Relaxed structures: SrZrPt2

Films of SrZrPt2 with (110) faces were cut to different thicknesses. Each has the bulk's composition, and bare surfaces. Indices refer to the conventional cell of the ordered crystal (P4/mmm). The in-plane lattice was held at the bulk's, and all atoms relaxed.

SrZrPt2 (P4/mmm), relaxed in PBEsol:
{"group": "P4/mmm", "cell": {"a": 3.388, "c": 7.383}, "sites": [["Pt", "2h", 0.5, 0.5, 0.3052], ["Sr", "1a", 0, 0, 0], ["Zr", "1b", 0, 0, 0.5]]}

The (110) surface of SrZrPt2 (P4/mmm), 4.8 Å film, relaxed in r2SCAN:
8
Lattice="7.4511 0 0 0 4.8343 0 0 0 15.3956" pbc="T T F"
Sr 0 2.417 6.251
Zr 3.726 2.417 6.519
Pt 2.25 0 6.753
Pt 5.201 0 6.753
Pt 2.25 2.417 8.643
Pt 5.201 2.417 8.643
Zr 3.726 0 8.877
Sr 0 0 9.144

The (110) surface of SrZrPt2 (P4/mmm), 4.8 Å film, relaxed in PBEsol:
8
Lattice="7.3825 0 0 0 4.7912 0 0 0 15.3956" pbc="T T F"
Sr 0 2.396 6.262
Zr 3.691 2.396 6.514
Pt 2.224 0 6.767
Pt 5.159 0 6.767
Pt 2.224 2.396 8.628
Pt 5.159 2.396 8.628
Zr 3.691 0 8.882
Sr 0 0 9.134

The (110) surface of SrZrPt2 (P4/mmm), 9.6 Å film, relaxed in r2SCAN:
16
Lattice="7.4511 0 0 0 4.8343 0 0 0 20.1868" pbc="T T F"
Sr 0 2.417 6.073
Zr 3.726 2.417 6.54
Pt 2.267 0 6.693
Pt 5.184 0 6.693
Sr 0 0 8.834
Pt 2.267 2.417 8.783
Pt 5.184 2.417 8.783
Zr 3.726 0 8.943
Zr 3.726 2.417 11.243
Pt 2.267 0 11.404
Pt 5.184 0 11.404
Sr 0 2.417 11.353
Pt 2.267 2.417 13.494
Pt 5.184 2.417 13.494
Zr 3.726 0 13.646
Sr 0 0 14.114

The (110) surface of SrZrPt2 (P4/mmm), 9.6 Å film, relaxed in PBEsol:
16
Lattice="7.3825 0 0 0 4.7912 0 0 0 20.1868" pbc="T T F"
Sr 0 2.396 6.115
Zr 3.691 2.396 6.558
Pt 2.241 0 6.726
Pt 5.142 0 6.726
Pt 2.239 2.396 8.791
Pt 5.144 2.396 8.791
Sr 0 0 8.852
Zr 3.691 0 8.956
Zr 3.691 2.396 11.231
Sr 0 2.396 11.334
Pt 2.239 0 11.395
Pt 5.144 0 11.395
Pt 2.241 2.396 13.461
Pt 5.142 2.396 13.461
Zr 3.691 0 13.629
Sr 0 0 14.071

The (110) surface of SrZrPt2 (P4/mmm), 12.0 Å film, relaxed in r2SCAN:
20
Lattice="7.4511 0 0 0 4.8343 0 0 0 22.5823" pbc="T T F"
Sr 0 2.417 6.051
Zr 3.726 2.417 6.556
Pt 2.273 0 6.658
Pt 5.178 0 6.658
Sr 0 0 8.776
Pt 2.275 2.417 8.82
Pt 5.176 2.417 8.82
Zr 3.726 0 8.92
Pt 2.258 0 11.291
Pt 5.193 0 11.291
Sr 0 2.417 11.291
Zr 3.726 2.417 11.291
Zr 3.726 0 13.663
Sr 0 0 13.807
Pt 2.275 2.417 13.762
Pt 5.176 2.417 13.762
Pt 2.273 0 15.925
Pt 5.178 0 15.925
Zr 3.726 2.417 16.027
Sr 0 2.417 16.531

The (110) surface of SrZrPt2 (P4/mmm), 12.0 Å film, relaxed in PBEsol:
20
Lattice="7.3825 0 0 0 4.7912 0 0 0 22.5823" pbc="T T F"
Sr 0 2.396 6.11
Zr 3.691 2.396 6.583
Pt 2.246 0 6.703
Pt 5.137 0 6.703
Sr 0 0 8.808
Pt 2.246 2.396 8.84
Pt 5.136 2.396 8.84
Zr 3.691 0 8.941
Pt 2.229 0 11.291
Pt 5.153 0 11.291
Sr 0 2.396 11.291
Zr 3.691 2.396 11.291
Zr 3.691 0 13.642
Pt 2.246 2.396 13.743
Pt 5.136 2.396 13.743
Sr 0 0 13.774
Pt 2.246 0 15.879
Pt 5.137 0 15.879
Zr 3.691 2.396 15.999
Sr 0 2.396 16.472
